Relaxed structures: Ti3NiSi4

Biaxial strain was applied to Ti3NiSi4 in the (001) plane. Positive strain is tensile. Indices refer to the conventional cell of the ordered crystal (Pm). The atoms and the rest of the lattice relaxed, so that the only stress is the imposed one.

Ti3NiSi4 (Pm), relaxed in PBEsol (VASP):
{"group": "Pm", "cell": {"a": 4.94, "b": 3.869, "c": 5.905, "beta": 103.07}, "sites": [["Ni", "1a", 0.9651, 0, 0.0979], ["Si", "1a", 0.0748, 0, 0.5277], ["Si", "1a", 0.4394, 0, 0.0922], ["Si", "1b", 0.7246, 0.5, 0.002], ["Si", "1b", 0.7672, 0.5, 0.4468], ["Ti", "1a", 0.6036, 0, 0.6889], ["Ti", "1b", 0.1731, 0.5, 0.825], ["Ti", "1b", 0.2522, 0.5, 0.3194]]}

Ti3NiSi4 (Pm), relaxed in r2SCAN (GPAW):
{"group": "Pm", "cell": {"a": 4.924, "b": 3.791, "c": 6.157, "beta": 101.18}, "sites": [["Ni", "1a", 0.96, 0, 0.1032], ["Si", "1a", 0.085, 0, 0.5266], ["Si", "1a", 0.4224, 0, 0.0712], ["Si", "1b", 0.713, 0.5, 0.01], ["Si", "1b", 0.7778, 0.5, 0.4498], ["Ti", "1a", 0.6125, 0, 0.7001], ["Ti", "1b", 0.16, 0.5, 0.8222], ["Ti", "1b", 0.2694, 0.5, 0.3169]]}

Ti3NiSi4 (Pm), relaxed in PBE (SIESTA):
{"group": "Pm", "cell": {"a": 4.995, "b": 3.903, "c": 6.006, "beta": 102.82}, "sites": [["Ni", "1a", 0.965, 0, 0.0994], ["Si", "1a", 0.076, 0, 0.5276], ["Si", "1a", 0.4372, 0, 0.0886], ["Si", "1b", 0.7217, 0.5, 0.0034], ["Si", "1b", 0.7689, 0.5, 0.4458], ["Ti", "1a", 0.6048, 0, 0.6908], ["Ti", "1b", 0.1709, 0.5, 0.8249], ["Ti", "1b", 0.2554, 0.5, 0.3195]]}

Ti3NiSi4 (Pm), -1% biaxial strain in the (001) plane, relaxed in PBEsol (VASP):
{"group": "Pm", "cell": {"a": 4.891, "b": 3.829, "c": 6.0, "beta": 102.2}, "sites": [["Ni", "1a", 0.962, 0, 0.1022], ["Si", "1a", 0.0801, 0, 0.5279], ["Si", "1a", 0.4333, 0, 0.0835], ["Si", "1b", 0.7198, 0.5, 0.0032], ["Si", "1b", 0.7708, 0.5, 0.448], ["Ti", "1a", 0.6083, 0, 0.6945], ["Ti", "1b", 0.1678, 0.5, 0.8235], ["Ti", "1b", 0.2579, 0.5, 0.3173]]}

Ti3NiSi4 (Pm), -1% biaxial strain in the (001) plane, relaxed in PBE (SIESTA):
{"group": "Pm", "cell": {"a": 4.945, "b": 3.863, "c": 6.1, "beta": 101.95}, "sites": [["Ni", "1a", 0.9618, 0, 0.1038], ["Si", "1a", 0.0811, 0, 0.5281], ["Si", "1a", 0.4315, 0, 0.0807], ["Si", "1b", 0.7169, 0.5, 0.0035], ["Si", "1b", 0.7728, 0.5, 0.4466], ["Ti", "1a", 0.609, 0, 0.6956], ["Ti", "1b", 0.1656, 0.5, 0.8239], ["Ti", "1b", 0.2612, 0.5, 0.3179]]}

Ti3NiSi4 (Pm), +1% biaxial strain in the (001) plane, relaxed in PBEsol (VASP):
{"group": "Pm", "cell": {"a": 4.99, "b": 3.907, "c": 5.819, "beta": 103.87}, "sites": [["Ni", "1a", 0.968, 0, 0.0934], ["Si", "1a", 0.0702, 0, 0.5278], ["Si", "1a", 0.4442, 0, 0.1014], ["Si", "1b", 0.7292, 0.5, 0.001], ["Si", "1b", 0.7641, 0.5, 0.4453], ["Ti", "1a", 0.5995, 0, 0.6835], ["Ti", "1b", 0.1778, 0.5, 0.8261], ["Ti", "1b", 0.2471, 0.5, 0.3216]]}

Ti3NiSi4 (Pm), +1% biaxial strain in the (001) plane, relaxed in PBE (SIESTA):
{"group": "Pm", "cell": {"a": 5.045, "b": 3.941, "c": 5.918, "beta": 103.62}, "sites": [["Ni", "1a", 0.9679, 0, 0.095], ["Si", "1a", 0.0716, 0, 0.5275], ["Si", "1a", 0.4421, 0, 0.0972], ["Si", "1b", 0.7264, 0.5, 0.0029], ["Si", "1b", 0.7655, 0.5, 0.4442], ["Ti", "1a", 0.6008, 0, 0.6858], ["Ti", "1b", 0.1755, 0.5, 0.8258], ["Ti", "1b", 0.2502, 0.5, 0.3216]]}

Ti3NiSi4 (Pm), +2% biaxial strain in the (001) plane, relaxed in PBEsol (VASP):
{"group": "Pm", "cell": {"a": 5.039, "b": 3.945, "c": 5.744, "beta": 104.6}, "sites": [["Ni", "1a", 0.9712, 0, 0.0892], ["Si", "1a", 0.0664, 0, 0.5278], ["Si", "1a", 0.447, 0, 0.1095], ["Si", "1b", 0.7332, 0.5, 0.0003], ["Si", "1b", 0.7614, 0.5, 0.4437], ["Ti", "1a", 0.5967, 0, 0.6794], ["Ti", "1b", 0.1814, 0.5, 0.8268], ["Ti", "1b", 0.2427, 0.5, 0.3232]]}

Ti3NiSi4 (Pm), +2% biaxial strain in the (001) plane, relaxed in r2SCAN (GPAW):
{"group": "Pm", "cell": {"a": 5.02, "b": 3.865, "c": 5.972, "beta": 102.83}, "sites": [["Ni", "1a", 0.9652, 0, 0.0982], ["Si", "1a", 0.0754, 0, 0.5258], ["Si", "1a", 0.433, 0, 0.0846], ["Si", "1b", 0.7229, 0.5, 0.0075], ["Si", "1b", 0.7705, 0.5, 0.4477], ["Ti", "1a", 0.6044, 0, 0.6913], ["Ti", "1b", 0.1704, 0.5, 0.8249], ["Ti", "1b", 0.2582, 0.5, 0.32]]}

Ti3NiSi4 (Pm), +2% biaxial strain in the (001) plane, relaxed in PBE (SIESTA):
{"group": "Pm", "cell": {"a": 5.095, "b": 3.98, "c": 5.837, "beta": 104.4}, "sites": [["Ni", "1a", 0.9711, 0, 0.0906], ["Si", "1a", 0.0677, 0, 0.5275], ["Si", "1a", 0.4454, 0, 0.1059], ["Si", "1b", 0.7309, 0.5, 0.0023], ["Si", "1b", 0.7623, 0.5, 0.4427], ["Ti", "1a", 0.5978, 0, 0.6813], ["Ti", "1b", 0.1795, 0.5, 0.8265], ["Ti", "1b", 0.2452, 0.5, 0.3233]]}

Ti3NiSi4 (Pm), +2% biaxial strain in the (001) plane, other dimensions held, relaxed in PBEsol (VASP):
{"group": "Pm", "cell": {"a": 5.039, "b": 3.945, "c": 5.913, "beta": 103.31}, "sites": [["Ni", "1a", 0.9669, 0, 0.0955], ["Si", "1a", 0.0734, 0, 0.5264], ["Si", "1a", 0.4361, 0, 0.0924], ["Si", "1b", 0.7298, 0.5, 0.005], ["Si", "1b", 0.7657, 0.5, 0.4475], ["Ti", "1a", 0.6023, 0, 0.6887], ["Ti", "1b", 0.1762, 0.5, 0.8248], ["Ti", "1b", 0.2496, 0.5, 0.3197]]}

Ti3NiSi4 (Pm), +2% biaxial strain in the (001) plane, other dimensions held, relaxed in PBE (SIESTA):
{"group": "Pm", "cell": {"a": 5.095, "b": 3.98, "c": 6.014, "beta": 103.05}, "sites": [["Ni", "1a", 0.9667, 0, 0.0972], ["Si", "1a", 0.0747, 0, 0.5262], ["Si", "1a", 0.434, 0, 0.0885], ["Si", "1b", 0.7269, 0.5, 0.0064], ["Si", "1b", 0.7673, 0.5, 0.4466], ["Ti", "1a", 0.6037, 0, 0.6907], ["Ti", "1b", 0.1739, 0.5, 0.8246], ["Ti", "1b", 0.2529, 0.5, 0.3197]]}
